Relaxed structures: TiSSe

In TiSSe, every Ti atom was replaced by Zr, Mo or Pt. Each began in the structure of TiSSe, and the atoms and the lattice relaxed within its symmetry.

TiSSe (Pmn21), relaxed in r2SCAN+rVV10 (our DFT code):
{"group": "Pmn2_1", "cell": {"a": 3.47, "b": 6.013, "c": 12.123}, "sites": [["S", "2a", 0, 0.0964, 0.6138], ["S", "2a", 0, 0.7322, 0.8861], ["Se", "2a", 0, 0.3986, 0.1279], ["Se", "2a", 0, 0.7637, 0.3716], ["Ti", "2a", 0, 0.0609, 0.001], ["Ti", "2a", 0, 0.4253, 0.4993]]}

TiSSe (Pmn21), relaxed in vdW-DF3-opt2 (Quantum ESPRESSO):
{"group": "Pmn2_1", "cell": {"a": 3.446, "b": 5.963, "c": 12.01}, "sites": [["S", "2a", 0, 0.096, 0.6165], ["S", "2a", 0, 0.7326, 0.8834], ["Se", "2a", 0, 0.3992, 0.131], ["Se", "2a", 0, 0.7636, 0.3684], ["Ti", "2a", 0, 0.0614, 0.0014], ["Ti", "2a", 0, 0.4248, 0.499]]}

ZrSSe (Pmn21), relaxed in r2SCAN+rVV10 (our DFT code):
{"group": "Pmn2_1", "cell": {"a": 3.735, "b": 6.459, "c": 12.273}, "sites": [["S", "2a", 0, 0.0948, 0.6154], ["S", "2a", 0, 0.7355, 0.8845], ["Se", "2a", 0, 0.4024, 0.1295], ["Se", "2a", 0, 0.7623, 0.3702], ["Zr", "2a", 0, 0.0656, 0.0012], ["Zr", "2a", 0, 0.4253, 0.4989]]}

ZrSSe (Pmn21), relaxed in vdW-DF3-opt2 (Quantum ESPRESSO):
{"group": "Pmn2_1", "cell": {"a": 3.71, "b": 6.415, "c": 12.177}, "sites": [["S", "2a", 0, 0.0948, 0.6177], ["S", "2a", 0, 0.7356, 0.8822], ["Se", "2a", 0, 0.4024, 0.1323], ["Se", "2a", 0, 0.7624, 0.3673], ["Zr", "2a", 0, 0.0658, 0.0015], ["Zr", "2a", 0, 0.4253, 0.4987]]}

MoSSe (Pmn21), relaxed in r2SCAN+rVV10 (our DFT code):
{"group": "Pmn2_1", "cell": {"a": 3.225, "b": 5.892, "c": 12.507}, "sites": [["Mo", "2a", 0, 0.0129, 0.0067], ["Mo", "2a", 0, 0.3641, 0.4933], ["S", "2a", 0, 0.093, 0.6364], ["S", "2a", 0, 0.7407, 0.8635], ["Se", "2a", 0, 0.3998, 0.1139], ["Se", "2a", 0, 0.7509, 0.386]]}

MoSSe (Pmn21), relaxed in rVV10 (our DFT code):
{"group": "Pmn2_1", "cell": {"a": 3.272, "b": 5.994, "c": 12.428}, "sites": [["Mo", "2a", 0, 0.0114, 0.007], ["Mo", "2a", 0, 0.3649, 0.493], ["S", "2a", 0, 0.0951, 0.6389], ["S", "2a", 0, 0.7399, 0.861], ["Se", "2a", 0, 0.3983, 0.1163], ["Se", "2a", 0, 0.7519, 0.3835]]}

MoSSe (Pmn21), relaxed in vdW-DF3-opt2 (Quantum ESPRESSO):
{"group": "Pmn2_1", "cell": {"a": 3.215, "b": 5.902, "c": 12.296}, "sites": [["Mo", "2a", 0, 0.0129, 0.007], ["Mo", "2a", 0, 0.365, 0.493], ["S", "2a", 0, 0.0953, 0.6397], ["S", "2a", 0, 0.7414, 0.8602], ["Se", "2a", 0, 0.3982, 0.1164], ["Se", "2a", 0, 0.7503, 0.3834]]}

PtSSe (Pmn21), relaxed in r2SCAN+rVV10 (our DFT code):
{"group": "Pmn2_1", "cell": {"a": 3.62, "b": 6.27, "c": 10.911}, "sites": [["Pt", "2a", 0, 0.0732, 0.0009], ["Pt", "2a", 0, 0.4137, 0.4994], ["S", "2a", 0, 0.0871, 0.6131], ["S", "2a", 0, 0.7471, 0.8867], ["Se", "2a", 0, 0.4132, 0.1208], ["Se", "2a", 0, 0.754, 0.3789]]}

PtSSe (Pmn21), relaxed in rVV10 (our DFT code):
{"group": "Pmn2_1", "cell": {"a": 3.698, "b": 6.404, "c": 10.775}, "sites": [["Pt", "2a", 0, 0.0717, 0.0009], ["Pt", "2a", 0, 0.4147, 0.4994], ["S", "2a", 0, 0.0882, 0.6161], ["S", "2a", 0, 0.746, 0.8836], ["Se", "2a", 0, 0.412, 0.1244], ["Se", "2a", 0, 0.7551, 0.3753]]}

PtSSe (Pmn21), relaxed in vdW-DF3-opt2 (Quantum ESPRESSO):
{"group": "Pmn2_1", "cell": {"a": 3.648, "b": 6.318, "c": 10.603}, "sites": [["Pt", "2a", 0, 0.0727, 0.001], ["Pt", "2a", 0, 0.4138, 0.4994], ["S", "2a", 0, 0.0873, 0.6162], ["S", "2a", 0, 0.7468, 0.8835], ["Se", "2a", 0, 0.4128, 0.1243], ["Se", "2a", 0, 0.7543, 0.3753]]}

ZrSSe (Pmn21), held on the lattice of TiSSe, relaxed in r2SCAN+rVV10 (our DFT code):
{"group": "Pmn2_1", "cell": {"a": 3.471, "b": 6.014, "c": 12.128}, "sites": [["S", "2a", 0, 0.0957, 0.6254], ["S", "2a", 0, 0.7354, 0.8745], ["Se", "2a", 0, 0.4014, 0.1398], ["Se", "2a", 0, 0.7633, 0.3597], ["Zr", "2a", 0, 0.0663, 0.001], ["Zr", "2a", 0, 0.4272, 0.4994]]}

ZrSSe (Pmn21), held on the lattice of TiSSe, relaxed in rVV10 (our DFT code):
{"group": "Pmn2_1", "cell": {"a": 3.502, "b": 6.068, "c": 12.108}, "sites": [["S", "2a", 0, 0.0972, 0.6269], ["S", "2a", 0, 0.7341, 0.8729], ["Se", "2a", 0, 0.3998, 0.1423], ["Se", "2a", 0, 0.765, 0.3571], ["Zr", "2a", 0, 0.0648, 0.0013], ["Zr", "2a", 0, 0.4284, 0.4991]]}

ZrSSe (Pmn21), held on the lattice of TiSSe, relaxed in vdW-DF3-opt2 (Quantum ESPRESSO):
{"group": "Pmn2_1", "cell": {"a": 3.446, "b": 5.963, "c": 12.014}, "sites": [["S", "2a", 0, 0.0965, 0.6284], ["S", "2a", 0, 0.7344, 0.8714], ["Se", "2a", 0, 0.4005, 0.1433], ["Se", "2a", 0, 0.7645, 0.3561], ["Zr", "2a", 0, 0.0654, 0.0011], ["Zr", "2a", 0, 0.4276, 0.4994]]}
